Relaxed structures from a DFT study of Se on O's site in ZrO2 (Pca21)

They can include metastable forms and reference structures, such as a clean host or a free molecule. Learned potentials proposed many of the starting structures, and made any amorphous part.

A periodic cell (O63SeZr32, charge +6), relaxed in r2SCAN:
96
Lattice="10.5722 0 0 5.2861 -10.1442 0 5.2861 0 -10.1948" pbc="T T T"
Zr 10.747 -8.902 -10.168
Zr 16.018 -8.943 -10.179
Zr 16.045 -3.88 -10.188
Zr 10.722 -3.806 -10.18
O 14.591 -9.941 -8.93
O 19.931 -9.887 -8.869
O 17.29 -5.265 -8.896
O 9.271 -4.803 -8.941
O 6.647 -0.243 -8.946
O 11.977 -0.176 -8.924
O 14.695 -4.917 -8.81
O 12.095 -5.266 -8.719
O 14.006 -2.127 -8.557
O 8.432 -7.321 -8.46
O 6.022 -2.835 -8.471
O 11.364 -2.848 -8.418
O 8.644 -2.167 -8.435
O 16.418 -7.98 -8.318
O 11.311 -7.932 -8.268
O 13.723 -7.246 -8.206
Zr 13.056 -9.271 -7.678
Zr 9.914 -6.319 -7.73
Zr 5.106 -1.197 -7.676
Zr 10.396 -1.194 -7.679
Zr 18.288 -9.062 -7.603
Zr 7.699 -3.806 -7.635
Zr 13.147 -3.59 -7.607
Zr 15.764 -6.275 -7.534
Se 12.425 -6.51 -7.253
O 13.602 -5.406 -6.469
O 9.026 -4.969 -6.354
O 11.758 -0.221 -6.352
O 6.459 -0.146 -6.356
O 9.101 -10.119 -6.324
O 14.417 -9.977 -6.341
O 6.306 -5.135 -6.267
O 14.847 -2.608 -6.176
O 12.595 -7.868 -6.003
O 9.725 -2.225 -5.997
O 7.177 -7.905 -5.887
O 9.8 -7.327 -5.9
O 12.289 -2.956 -5.862
O 7.085 -2.745 -5.887
O 15.132 -7.247 -5.658
Zr 10.653 -8.973 -5.093
Zr 16.055 -8.942 -5.071
Zr 13.307 -1.271 -5.075
Zr 8.091 -1.173 -5.072
Zr 8.032 -6.281 -4.992
Zr 5.474 -3.729 -4.91
Zr 10.515 -3.586 -4.782
Zr 13.409 -6.524 -4.535
O 11.993 -5.122 -3.955
O 14.708 -5.011 -3.863
O 9.377 -9.983 -3.819
O 14.631 -9.942 -3.779
O 9.377 -4.961 -3.754
O 6.701 -0.127 -3.813
O 12.053 -0.145 -3.808
O 6.787 -5.181 -3.69
O 11.626 -7.73 -3.564
O 3.63 -2.353 -3.505
O 8.952 -2.381 -3.539
O 6.119 -7.88 -3.299
O 8.818 -7.36 -3.333
O 6.231 -2.727 -3.302
O 11.509 -2.678 -3.283
O 14.108 -7.3 -2.864
Zr 10.47 -6.27 -2.559
Zr 13.136 -3.862 -2.579
Zr 13.049 -9.025 -2.469
Zr 7.81 -8.943 -2.52
Zr 7.864 -3.821 -2.473
Zr 5.16 -1.133 -2.537
Zr 10.473 -1.076 -2.495
Zr 5.303 -6.239 -2.407
O 9.191 -9.957 -1.273
O 11.844 -5.234 -1.34
O 3.939 -4.831 -1.314
O 6.543 -0.161 -1.269
O 1.26 -0.119 -1.254
O 14.5 -9.885 -1.231
O 9.229 -4.866 -1.241
O 6.602 -5.185 -1.133
O 9.832 -2.206 -0.855
O 12.424 -7.911 -0.771
O 1.946 -2.874 -0.798
O 7.214 -2.804 -0.756
O 4.565 -2.196 -0.796
O 7.221 -7.864 -0.728
O 9.836 -7.253 -0.729
O 4.655 -7.126 -0.487
Zr 8.153 -6.176 -0.053
Zr 13.331 -6.193 -0.108
Zr 2.799 -1.21 -0.047
Zr 8.118 -1.121 -0.04

A periodic cell (O63SeZr32, charge +5, atomic moments summing to 0.8 μB), relaxed in r2SCAN:
96
Lattice="10.5722 0 0 5.2861 -10.1442 0 5.2861 0 -10.1948" pbc="T T T"
Zr 10.745 -8.892 -10.16
Zr 16.01 -8.932 -10.157
Zr 16.036 -3.881 -10.191
Zr 10.724 -3.818 -10.164
O 14.633 -10.001 -8.925
O 19.954 -9.9 -8.869
O 17.281 -5.273 -8.894
O 9.261 -4.816 -8.934
O 6.696 -0.189 -8.927
O 11.998 -0.193 -8.918
O 14.7 -4.89 -8.801
O 12.101 -5.234 -8.731
O 14.025 -2.121 -8.551
O 8.456 -7.35 -8.489
O 14.007 -7.406 -8.484
O 6.033 -2.808 -8.492
O 11.375 -2.846 -8.414
O 8.658 -2.209 -8.436
O 16.513 -7.997 -8.326
O 11.275 -7.898 -8.271
Zr 13.11 -9.158 -7.695
Zr 9.873 -6.31 -7.687
Zr 5.138 -1.178 -7.668
Zr 10.403 -1.208 -7.675
Zr 18.299 -9.065 -7.61
Zr 15.733 -6.314 -7.562
Zr 7.674 -3.816 -7.631
Zr 13.165 -3.584 -7.597
Se 12.395 -6.437 -7.218
O 14.423 -9.966 -6.354
O 13.64 -5.34 -6.42
O 6.471 -0.124 -6.359
O 9.113 -10.115 -6.32
O 6.261 -5.129 -6.27
O 8.974 -4.966 -6.335
O 11.763 -0.224 -6.347
O 14.848 -2.587 -6.171
O 9.714 -2.22 -5.987
O 12.559 -7.894 -5.928
O 17.738 -7.907 -5.897
O 9.758 -7.338 -5.877
O 12.285 -2.934 -5.852
O 7.063 -2.729 -5.895
O 15.111 -7.27 -5.697
Zr 10.668 -8.972 -5.097
Zr 16.05 -8.944 -5.081
Zr 13.312 -1.261 -5.075
Zr 8.078 -1.151 -5.094
Zr 7.997 -6.295 -4.977
Zr 5.458 -3.736 -4.911
Zr 10.51 -3.576 -4.77
Zr 13.397 -6.518 -4.552
O 11.991 -5.114 -3.942
O 9.377 -9.982 -3.806
O 14.626 -9.945 -3.785
O 9.366 -4.951 -3.755
O 14.712 -5.014 -3.843
O 6.699 -0.134 -3.804
O 12.045 -0.148 -3.802
O 6.781 -5.174 -3.682
O 11.605 -7.728 -3.536
O 3.621 -2.356 -3.505
O 8.939 -2.379 -3.543
O 6.119 -7.868 -3.33
O 8.794 -7.35 -3.329
O 6.219 -2.731 -3.298
O 11.497 -2.679 -3.267
O 14.106 -7.314 -2.89
Zr 10.46 -6.263 -2.564
Zr 13.136 -3.863 -2.565
Zr 13.038 -9.019 -2.462
Zr 7.805 -8.946 -2.518
Zr 7.858 -3.823 -2.46
Zr 5.153 -1.138 -2.523
Zr 10.461 -1.071 -2.491
Zr 5.299 -6.242 -2.403
O 9.165 -9.969 -1.26
O 11.838 -5.236 -1.334
O 3.93 -4.839 -1.301
O 6.521 -0.15 -1.257
O 14.486 -9.891 -1.23
O 9.224 -4.873 -1.23
O 1.243 -0.122 -1.244
O 6.591 -5.185 -1.123
O 9.822 -2.218 -0.864
O 7.2 -7.856 -0.763
O 12.436 -7.918 -0.762
O 9.858 -7.275 -0.799
O 1.941 -2.875 -0.795
O 7.206 -2.795 -0.756
O 4.558 -2.212 -0.798
O 4.645 -7.139 -0.523
Zr 13.329 -6.2 -0.103
Zr 8.181 -6.215 -0.026
Zr 2.797 -1.218 -0.021
Zr 8.116 -1.124 -0.032

A periodic cell (O63SeZr32, charge +4), relaxed in r2SCAN:
96
Lattice="10.5722 0 0 5.2861 -10.1442 0 5.2861 0 -10.1948" pbc="T T T"
Zr 15.958 -3.927 -10.185
O 14.801 -10.082 -8.997
O 11.874 -5.309 -8.955
O 9.16 -4.604 -8.96
O 6.597 -0.229 -9.047
O 19.942 -9.862 -8.915
O 17.229 -5.258 -8.893
O 14.553 -5.052 -8.898
O 12.066 -0.163 -8.913
O 16.524 -7.922 -8.393
O 8.764 -7.17 -8.392
O 11.221 -2.961 -8.389
O 13.882 -2.195 -8.389
O 13.538 -7.495 -8.265
O 5.882 -2.904 -8.342
O 8.468 -1.893 -8.15
Zr 13.279 -9.662 -7.738
Zr 18.347 -8.901 -7.66
Zr 13.032 -3.901 -7.661
Zr 5.039 -1.175 -7.655
Zr 15.755 -6.225 -7.57
Zr 10.142 -5.787 -7.615
Zr 7.627 -3.747 -7.65
Zr 10.57 -1.256 -7.588
Se 11.898 -7.606 -7.528
O 9.141 -9.933 -6.379
O 6.482 -5.209 -6.367
O 14.423 -4.841 -6.357
O 6.537 -0.253 -6.387
O 11.837 -0.129 -6.38
O 14.556 -10.031 -6.29
O 11.763 -5.175 -6.333
O 9.057 -4.753 -6.303
O 7.208 -7.892 -5.854
O 12.504 -7.921 -5.906
O 9.923 -7.265 -5.949
O 12.476 -2.821 -5.899
O 15.126 -7.24 -5.811
O 7.188 -2.879 -5.758
O 4.561 -2.154 -5.813
O 9.898 -2.193 -5.768
Zr 10.646 -9.011 -5.061
Zr 16.038 -8.938 -5.078
Zr 8.071 -6.25 -5.056
Zr 5.43 -3.837 -5.075
Zr 13.359 -1.182 -5.106
Zr 13.439 -6.129 -5.023
Zr 10.752 -3.844 -5.008
Zr 8.113 -1.242 -5.031
O 9.334 -9.963 -3.819
O 14.627 -9.95 -3.809
O 6.706 -5.274 -3.829
O 12.026 -5.239 -3.773
O 9.375 -4.917 -3.798
O 14.643 -4.874 -3.799
O 6.686 -0.18 -3.848
O 11.993 -0.173 -3.845
O 11.292 -7.944 -3.343
O 8.655 -7.29 -3.303
O 13.934 -7.276 -3.321
O 3.345 -2.191 -3.266
O 8.652 -2.218 -3.263
O 6.004 -7.975 -3.236
O 5.996 -2.899 -3.239
O 11.318 -2.879 -3.244
Zr 7.774 -8.976 -2.552
Zr 13.041 -8.961 -2.59
Zr 7.767 -3.912 -2.567
Zr 5.124 -1.194 -2.561
Zr 10.405 -1.202 -2.583
Zr 5.113 -6.292 -2.544
Zr 10.426 -6.27 -2.536
Zr 13.069 -3.876 -2.498
O 9.154 -9.963 -1.29
O 14.431 -9.98 -1.307
O 6.529 -5.296 -1.306
O 3.874 -4.931 -1.27
O 9.14 -4.883 -1.272
O 1.243 -0.242 -1.346
O 6.521 -0.206 -1.291
O 11.765 -5.267 -1.248
O 12.492 -7.932 -0.772
O 4.559 -7.288 -0.713
O 9.787 -7.291 -0.712
O 1.921 -2.939 -0.652
O 7.203 -2.905 -0.722
O 4.538 -2.219 -0.748
O 9.866 -2.187 -0.713
O 7.146 -7.998 -0.643
Zr 5.363 -9.077 -0.184
Zr 8.038 -6.247 -0.097
Zr 5.446 -3.897 -0.084
Zr 2.804 -1.235 -0.103
Zr 10.779 -8.965 -0.047
Zr 13.335 -6.233 -0.012
Zr 8.076 -1.208 -0.026

A periodic cell (O63SeZr32, charge +4), relaxed in r2SCAN:
96
Lattice="10.5722 0 0 5.2861 -10.1442 0 5.2861 0 -10.1948" pbc="T T T"
Zr 8.059 -1.185 -10.182
O 9.154 -4.697 -9.066
O 19.905 -9.874 -8.961
O 11.988 -5.26 -9.003
O 14.626 -4.888 -8.954
O 11.962 -10.016 -8.936
O 14.7 -9.988 -8.919
O 17.239 -5.293 -8.939
O 11.954 -0.292 -8.937
O 13.866 -7.313 -8.467
O 5.948 -2.798 -8.464
O 16.638 -7.943 -8.448
O 13.875 -2.138 -8.402
O 11.14 -3.105 -8.283
O 8.533 -2.075 -8.286
O 8.891 -7.302 -8.185
Zr 15.663 -6.267 -7.693
Zr 10.378 -5.502 -7.706
Zr 13.118 -3.853 -7.666
Zr 7.612 -3.808 -7.695
Zr 10.416 -1.278 -7.654
Zr 13.281 -9.051 -7.606
Zr 18.19 -9.088 -7.644
Zr 5.086 -1.152 -7.649
Se 10.468 -7.977 -7.491
O 14.492 -10.024 -6.357
O 6.443 -5.258 -6.411
O 14.409 -4.928 -6.401
O 9.075 -4.736 -6.38
O 6.552 -0.278 -6.369
O 11.768 -0.185 -6.39
O 9.098 -9.992 -6.326
O 11.816 -5.157 -6.35
O 12.403 -7.96 -6.011
O 7.199 -7.932 -5.879
O 15.058 -7.363 -5.938
O 9.992 -7.204 -5.949
O 12.502 -2.845 -5.864
O 4.556 -2.22 -5.902
O 7.17 -2.918 -5.813
O 9.884 -2.179 -5.783
Zr 16.015 -8.967 -5.08
Zr 13.359 -6.276 -5.13
Zr 8.011 -6.222 -5.144
Zr 5.4 -3.893 -5.109
Zr 8.096 -1.256 -5.119
Zr 13.364 -1.219 -5.08
Zr 10.775 -9.141 -5.002
Zr 10.753 -3.829 -5.026
O 6.696 -5.303 -3.869
O 9.342 -4.93 -3.871
O 14.626 -4.941 -3.865
O 9.376 -10.019 -3.779
O 14.622 -9.979 -3.845
O 11.999 -5.282 -3.833
O 6.707 -0.235 -3.824
O 12.007 -0.188 -3.838
O 11.33 -7.965 -3.371
O 8.683 -7.33 -3.446
O 5.994 -7.992 -3.259
O 13.943 -7.308 -3.348
O 5.977 -2.939 -3.254
O 11.309 -2.902 -3.261
O 3.379 -2.242 -3.301
O 8.647 -2.236 -3.302
Zr 7.804 -8.968 -2.578
Zr 13.058 -8.969 -2.583
Zr 5.122 -6.284 -2.582
Zr 10.408 -6.281 -2.616
Zr 7.771 -3.925 -2.6
Zr 13.072 -3.913 -2.572
Zr 10.397 -1.211 -2.613
Zr 5.119 -1.243 -2.516
O 9.124 -9.978 -1.256
O 14.451 -9.977 -1.336
O 6.524 -5.28 -1.337
O 11.807 -5.296 -1.305
O 3.881 -4.919 -1.337
O 9.168 -4.899 -1.327
O 1.233 -0.267 -1.321
O 6.511 -0.188 -1.292
O 7.154 -7.958 -0.765
O 12.515 -7.961 -0.755
O 9.827 -7.315 -0.839
O 9.845 -2.192 -0.765
O 4.555 -7.26 -0.685
O 1.949 -2.914 -0.714
O 7.194 -2.881 -0.748
O 4.544 -2.174 -0.685
Zr 5.411 -9.057 -0.242
Zr 10.725 -8.984 -0.053
Zr 8.1 -6.274 -0.077
Zr 13.318 -6.22 -0.097
Zr 5.457 -3.88 -0.142
Zr 10.716 -3.896 -0.075
Zr 8.088 -1.197 -0.057

A periodic cell (O63SeZr32, charge +3, atomic moments summing to 0.8 μB), relaxed in r2SCAN:
96
Lattice="10.5722 0 0 5.2861 -10.1442 0 5.2861 0 -10.1948" pbc="T T T"
Zr 8.1 -1.184 -10.187
O 19.889 -9.931 -8.987
O 9.221 -4.773 -8.98
O 11.99 -10.09 -8.937
O 14.704 -9.979 -8.902
O 11.995 -5.269 -8.922
O 17.265 -5.299 -8.918
O 14.641 -4.889 -8.922
O 11.964 -0.283 -8.922
O 16.638 -7.946 -8.4
O 13.873 -7.305 -8.408
O 5.966 -2.829 -8.422
O 13.899 -2.149 -8.387
O 11.191 -3.05 -8.277
O 8.574 -2.099 -8.294
O 8.85 -7.324 -8.188
Se 10.49 -8.126 -7.888
Zr 15.684 -6.257 -7.657
Zr 7.662 -3.826 -7.68
Zr 13.274 -9.051 -7.576
Zr 18.195 -9.092 -7.609
Zr 10.406 -5.659 -7.569
Zr 13.125 -3.852 -7.637
Zr 10.429 -1.267 -7.634
Zr 5.109 -1.173 -7.631
O 6.493 -5.26 -6.388
O 14.442 -4.91 -6.371
O 6.558 -0.232 -6.373
O 11.775 -0.186 -6.369
O 9.108 -9.995 -6.342
O 14.5 -10.007 -6.341
O 11.847 -5.143 -6.298
O 9.114 -4.715 -6.341
O 12.503 -7.952 -5.916
O 15.126 -7.314 -5.874
O 4.581 -2.213 -5.871
O 7.223 -7.95 -5.826
O 9.945 -7.108 -5.795
O 7.192 -2.893 -5.821
O 12.521 -2.833 -5.831
O 9.894 -2.156 -5.749
Zr 10.754 -8.973 -5.106
Zr 16.03 -8.955 -5.057
Zr 13.386 -6.261 -5.087
Zr 8.082 -6.245 -5.11
Zr 5.444 -3.894 -5.09
Zr 8.08 -1.225 -5.088
Zr 13.393 -1.198 -5.065
Zr 10.767 -3.805 -4.992
O 9.385 -9.954 -3.81
O 14.623 -9.96 -3.836
O 6.715 -5.284 -3.829
O 12.025 -5.252 -3.795
O 9.361 -4.887 -3.818
O 14.654 -4.904 -3.826
O 6.702 -0.183 -3.836
O 12.011 -0.185 -3.832
O 11.317 -7.938 -3.331
O 8.656 -7.274 -3.325
O 13.953 -7.276 -3.299
O 6.008 -2.897 -3.26
O 3.389 -2.199 -3.27
O 8.649 -2.214 -3.273
O 5.993 -8 -3.216
O 11.328 -2.887 -3.221
Zr 7.822 -8.972 -2.573
Zr 13.047 -8.956 -2.588
Zr 5.145 -6.266 -2.558
Zr 10.42 -6.261 -2.578
Zr 7.776 -3.918 -2.564
Zr 10.402 -1.197 -2.603
Zr 13.099 -3.89 -2.539
Zr 5.143 -1.189 -2.55
O 9.162 -9.959 -1.257
O 14.458 -9.976 -1.341
O 6.527 -5.275 -1.28
O 11.822 -5.281 -1.278
O 3.896 -4.905 -1.293
O 9.171 -4.889 -1.281
O 1.272 -0.28 -1.326
O 6.531 -0.186 -1.285
O 9.856 -7.286 -0.764
O 7.186 -7.965 -0.735
O 12.523 -7.959 -0.728
O 4.557 -7.266 -0.698
O 1.972 -2.919 -0.672
O 7.212 -2.897 -0.71
O 4.576 -2.177 -0.692
O 9.866 -2.187 -0.745
Zr 5.441 -9.049 -0.267
Zr 13.344 -6.219 -0.077
Zr 5.462 -3.88 -0.067
Zr 8.094 -1.199 -0.054
Zr 10.745 -8.974 -0.031
Zr 8.107 -6.27 -0.031
Zr 10.729 -3.893 -0.045

A periodic cell (O127SeZr64), relaxed in r2SCAN:
192
Lattice="0 10.1442 10.1948 0 10.1442 -10.1948 -10.5722 10.1442 0" pbc="T T T"
O -1.266 10.277 -9.031
O -9.092 20.071 -8.978
O -3.922 15.045 -8.942
O -6.522 15.422 -8.927
O -7.206 18.107 -8.352
O -2.07 13.208 -8.299
Zr -0.135 9.002 -7.682
Zr -2.796 11.373 -7.678
Zr -5.456 14.045 -7.66
Zr -8.092 16.408 -7.653
O -1.421 10.334 -6.406
O -4.078 15.048 -6.376
O -6.712 15.397 -6.376
O -9.242 19.994 -6.372
O -3.397 17.458 -5.856
O -0.686 7.971 -5.84
O -3.326 12.332 -5.813
O -5.984 13.037 -5.817
O -8.608 17.356 -5.779
O -5.996 18.069 -5.823
O -8.497 22.391 -5.66
O -0.689 13.198 -5.616
Zr -10.363 21.524 -5.179
Zr -2.462 8.98 -5.13
Zr -5.114 11.336 -5.118
Zr -7.769 14.038 -5.111
Zr -2.495 14.036 -5.065
Zr -10.41 16.411 -5.109
Zr -5.129 16.39 -5.09
Zr -7.763 19.072 -5.076
O -1.209 10.376 -3.868
O -1.212 5.264 -3.824
O -3.855 9.958 -3.84
O -6.495 10.338 -3.831
O -9.154 15.015 -3.818
O -3.872 15.044 -3.807
O -6.514 15.405 -3.814
O -1.219 15.435 -3.786
O -9.161 20.104 -3.836
O -3.853 20.106 -3.824
O -6.498 20.477 -3.806
O -9.129 25.187 -3.804
O -1.923 7.974 -3.291
O -4.582 12.335 -3.277
O -7.227 13.027 -3.279
O -9.865 17.406 -3.263
O -4.579 17.413 -3.271
O -1.935 18.088 -3.306
O -9.871 22.476 -3.26
O -1.979 13.074 -3.201
O -7.225 18.097 -3.241
O -7.205 23.196 -3.238
Zr -0.165 3.883 -2.557
Zr -2.785 6.268 -2.563
Zr -5.436 8.964 -2.57
Zr -0.156 8.998 -2.596
Zr -8.073 11.317 -2.579
Zr -2.796 11.329 -2.572
Zr -0.162 14.031 -2.558
Zr -8.098 16.387 -2.555
Zr -8.097 21.476 -2.581
Zr -5.457 14.027 -2.548
Zr -2.809 16.399 -2.541
Zr -5.446 19.108 -2.545
O -1.408 5.253 -1.279
O -4.053 9.955 -1.286
O -6.697 10.34 -1.272
O -1.414 10.34 -1.3
O -9.354 15.017 -1.267
O -4.081 15.017 -1.267
O -6.728 15.391 -1.262
O -1.429 15.409 -1.257
O -9.343 20.101 -1.289
O -4.069 20.106 -1.277
O -6.71 20.489 -1.273
O -9.357 25.176 -1.27
O -5.976 7.946 -0.756
O -0.709 18.095 -0.756
O -0.739 2.847 -0.742
O -3.336 7.26 -0.727
O -0.703 7.978 -0.733
O -8.663 12.312 -0.739
O -3.348 12.326 -0.718
O -6.014 13.022 -0.725
O -0.701 13.037 -0.712
O -8.634 17.405 -0.718
O -3.363 17.381 -0.721
O -5.992 18.103 -0.716
O -8.623 22.476 -0.728
O -3.347 22.474 -0.714
O -5.976 23.191 -0.707
O -8.615 27.524 -0.704
Zr -10.441 11.228 -0.192
Zr -2.498 3.895 -0.002
Zr -5.132 6.237 -0.039
Zr -7.739 8.933 -0.021
Zr -2.474 8.972 -0.018
Zr -5.098 11.333 -0.021
Zr -7.79 14.01 0.008
Zr -2.479 14.036 -0.008
Zr -10.398 16.434 -0.046
Zr -5.137 16.389 -0.002
Zr -7.762 19.118 -0.019
Zr -2.503 19.09 -0.016
Zr -10.4 21.48 -0.025
Zr -5.132 21.476 -0.007
Zr -7.775 24.178 -0.007
Zr -10.414 26.551 -0.005
O -1.319 5.422 1.241
O -3.839 9.965 1.268
O -6.429 10.285 1.279
O -1.206 10.351 1.252
O -3.866 15.031 1.276
O -9.19 15.053 1.291
O -6.524 15.389 1.28
O -1.216 15.408 1.276
O -9.147 20.099 1.261
O -3.868 20.109 1.268
O -6.511 20.478 1.269
O -9.151 25.176 1.277
O -4.594 7.269 1.777
O -4.576 12.335 1.822
O -7.213 12.987 1.818
O -1.934 13.042 1.828
O -9.889 17.394 1.846
O -4.583 17.408 1.817
O -7.225 18.109 1.823
O -1.926 18.094 1.811
O -9.86 22.479 1.818
O -4.602 22.464 1.84
O -7.227 23.183 1.823
O -9.862 27.562 1.835
O -1.962 8.016 1.862
Se -10.129 12.17 2.188
Zr -2.886 6.315 2.519
Zr -0.161 8.98 2.532
Zr -2.791 11.339 2.528
Zr -5.444 14.037 2.544
Zr -0.154 14.041 2.537
Zr -2.797 16.41 2.535
Zr -5.433 19.119 2.533
Zr -8.09 21.475 2.532
Zr -0.289 4.294 2.632
Zr -5.396 8.933 2.565
Zr -7.855 11.21 2.579
Zr -8.076 16.425 2.552
O -4.034 9.973 3.821
O -1.407 10.357 3.803
O -4.067 15.036 3.821
O -6.713 15.4 3.826
O -1.422 15.415 3.82
O -9.342 20.115 3.8
O -4.051 20.125 3.801
O -6.696 20.488 3.813
O -9.356 25.17 3.823
O -1.488 5.407 3.885
O -6.607 10.28 3.882
O -9.361 15.101 3.868
O -0.682 8.007 4.407
O -3.336 12.339 4.374
O -5.97 13.024 4.365
O -0.696 13.042 4.374
O -8.625 17.434 4.38
O -3.341 17.417 4.362
O -5.978 18.108 4.361
O -8.628 22.48 4.37
Zr -2.475 8.981 5.067
Zr -5.094 11.334 5.106
Zr -7.756 14.029 5.121
Zr -2.473 14.046 5.082
Zr -5.111 16.409 5.086
Zr -7.75 19.123 5.078
Zr -10.404 21.479 5.074
Zr -10.403 16.463 5.165
O -1.226 10.345 6.343
O -9.146 20.104 6.335
O -3.848 15.037 6.367
O -6.485 15.408 6.372
O -4.574 12.337 6.928
O -1.936 13.034 6.91
O -9.839 17.408 6.948
O -4.563 17.408 6.916
O -7.213 18.104 6.913
O -9.873 22.453 6.939
Zr -0.183 8.952 7.589
Zr -2.811 11.342 7.626
Zr -5.436 14.04 7.642
Zr -8.065 16.4 7.652
O -9.321 20.033 8.846
O -1.436 10.294 8.852
O -4.051 15.033 8.907
O -6.699 15.399 8.917

A periodic cell (O127SeZr64, charge +2), relaxed in r2SCAN:
192
Lattice="0 10.1442 10.1948 0 10.1442 -10.1948 -10.5722 10.1442 0" pbc="T T T"
O -1.183 10.396 -8.98
O -9.145 20.046 -8.976
O -3.892 15.014 -8.919
O -6.515 15.431 -8.919
O -1.8 13.106 -8.327
O -7.24 18.152 -8.295
Zr -0.163 8.962 -7.691
Zr -2.783 11.363 -7.665
Zr -5.452 14.049 -7.65
Zr -8.09 16.395 -7.644
O -1.366 10.382 -6.409
O -4.074 15.048 -6.357
O -6.714 15.388 -6.369
O -9.299 19.992 -6.362
O -6.612 20.358 -6.243
O -0.704 7.966 -5.854
O -3.423 17.483 -5.864
O -3.325 12.344 -5.82
O -5.982 13.027 -5.822
O -8.617 17.35 -5.766
O -6.005 18.039 -5.8
O -0.698 13.156 -5.749
O -8.547 22.372 -5.71
Zr -2.447 8.996 -5.121
Zr -5.11 11.336 -5.112
Zr -7.769 14.03 -5.11
Zr -10.417 16.405 -5.111
Zr -5.128 16.377 -5.069
Zr -10.385 21.542 -5.119
Zr -2.496 14.029 -5.043
Zr -7.762 19.008 -4.993
O -1.21 5.268 -3.815
O -3.854 9.961 -3.829
O -6.494 10.335 -3.828
O -1.209 10.366 -3.848
O -9.158 15.016 -3.826
O -3.866 15.032 -3.782
O -6.514 15.398 -3.803
O -1.205 15.411 -3.777
O -9.154 20.11 -3.819
O -3.849 20.111 -3.813
O -6.486 20.465 -3.77
O -9.123 25.183 -3.8
O -1.922 7.972 -3.29
O -4.586 12.34 -3.269
O -7.224 13.032 -3.275
O -9.857 17.423 -3.276
O -4.571 17.41 -3.259
O -1.931 18.069 -3.306
O -9.865 22.488 -3.266
O -7.189 23.171 -3.277
O -1.953 13.044 -3.233
O -7.208 18.091 -3.209
Zr -0.168 3.865 -2.583
Zr -2.778 6.272 -2.551
Zr -5.438 8.97 -2.557
Zr -0.161 8.998 -2.573
Zr -8.074 11.31 -2.607
Zr -2.807 11.328 -2.554
Zr -8.11 16.386 -2.567
Zr -8.081 21.471 -2.559
Zr -5.461 14.024 -2.53
Zr -0.155 14.037 -2.534
Zr -2.814 16.398 -2.526
Zr -5.422 19.105 -2.515
O -1.398 5.244 -1.269
O -4.061 9.956 -1.273
O -6.705 10.334 -1.261
O -1.423 10.353 -1.29
O -9.362 15.027 -1.288
O -6.734 15.425 -1.26
O -1.431 15.412 -1.251
O -9.345 20.107 -1.282
O -4.064 20.119 -1.26
O -6.706 20.484 -1.25
O -9.347 25.175 -1.266
O -4.096 15.027 -1.236
O -0.763 2.815 -0.815
O -8.706 12.324 -0.843
O -3.333 7.259 -0.709
O -5.982 7.942 -0.731
O -0.717 7.997 -0.719
O -3.387 12.346 -0.714
O -6.083 13.02 -0.694
O -0.714 13.039 -0.703
O -8.65 17.415 -0.729
O -3.373 17.401 -0.705
O -5.982 18.098 -0.693
O -0.703 18.102 -0.731
O -8.629 22.486 -0.733
O -3.342 22.483 -0.72
O -5.976 23.179 -0.724
O -8.604 27.512 -0.685
Zr -10.442 11.198 -0.272
Zr -7.861 14.056 -0.1
Zr -2.473 3.894 -0.014
Zr -5.119 6.223 -0.044
Zr -7.738 8.918 -0.02
Zr -2.486 8.99 -0.007
Zr -5.132 11.334 -0.02
Zr -2.482 14.042 0.002
Zr -5.152 16.381 0.032
Zr -10.406 16.463 -0.038
Zr -7.757 19.116 -0.013
Zr -2.499 19.092 -0.019
Zr -10.401 21.48 -0.015
Zr -5.123 21.486 0.008
Zr -7.766 24.174 0
Zr -10.406 26.541 -0.001
O -1.355 5.46 1.248
O -3.867 9.99 1.28
O -6.458 10.296 1.323
O -1.221 10.367 1.257
O -9.198 15.135 1.261
O -3.838 15.055 1.306
O -6.536 15.205 1.295
O -1.213 15.421 1.288
O -9.14 20.099 1.265
O -3.837 20.11 1.279
O -6.49 20.468 1.287
O -9.142 25.166 1.28
O -7.934 12.814 1.743
O -4.619 7.257 1.774
O -4.708 12.364 1.814
O -1.971 13.05 1.835
O -4.594 17.387 1.845
O -7.204 18.063 1.804
O -1.938 18.143 1.814
O -9.86 22.482 1.82
O -4.521 22.503 1.825
O -7.194 23.165 1.81
O -9.87 27.536 1.848
O -1.99 8.045 1.881
Se -9.781 12.495 1.881
O -9.912 17.409 1.872
Zr -2.914 6.346 2.527
Zr -0.173 8.998 2.537
Zr -2.818 11.349 2.537
Zr -0.156 14.039 2.538
Zr -5.423 19.119 2.546
Zr -8.088 21.475 2.535
Zr -5.386 8.912 2.592
Zr -5.346 14.098 2.631
Zr -8.086 16.424 2.568
Zr -2.776 16.437 2.554
Zr -0.354 4.387 2.666
Zr -7.946 10.944 2.689
O -4.054 9.995 3.836
O -1.436 10.372 3.801
O -4.051 15.076 3.849
O -6.707 15.396 3.836
O -1.425 15.419 3.829
O -9.344 20.115 3.797
O -4.028 20.128 3.806
O -6.69 20.484 3.816
O -9.361 25.17 3.82
O -1.519 5.447 3.928
O -9.367 15.097 3.871
O -3.391 12.387 4.338
O -6.037 12.979 4.283
O -0.679 8.027 4.429
O -0.707 13.042 4.367
O -8.622 17.427 4.389
O -3.342 17.437 4.379
O -5.978 18.116 4.367
O -8.627 22.478 4.364
Zr -2.48 8.986 5.074
Zr -5.108 11.335 5.128
Zr -7.772 14.01 5.117
Zr -2.462 14.048 5.094
Zr -5.117 16.445 5.128
Zr -7.753 19.126 5.08
Zr -10.411 21.476 5.062
Zr -10.4 16.482 5.19
O -1.229 10.344 6.345
O -9.156 20.09 6.326
O -3.843 15.046 6.377
O -6.486 15.394 6.373
O -4.561 12.35 6.909
O -1.934 13.027 6.884
O -4.568 17.406 6.946
O -7.206 18.097 6.916
O -9.872 22.446 6.898
O -9.833 17.394 6.97
Zr -0.19 8.936 7.571
Zr -2.81 11.349 7.626
Zr -5.43 14.043 7.644
Zr -8.052 16.389 7.655
O -1.445 10.271 8.846
O -9.312 20.009 8.827
O -4.032 15.019 8.915
O -6.686 15.394 8.919
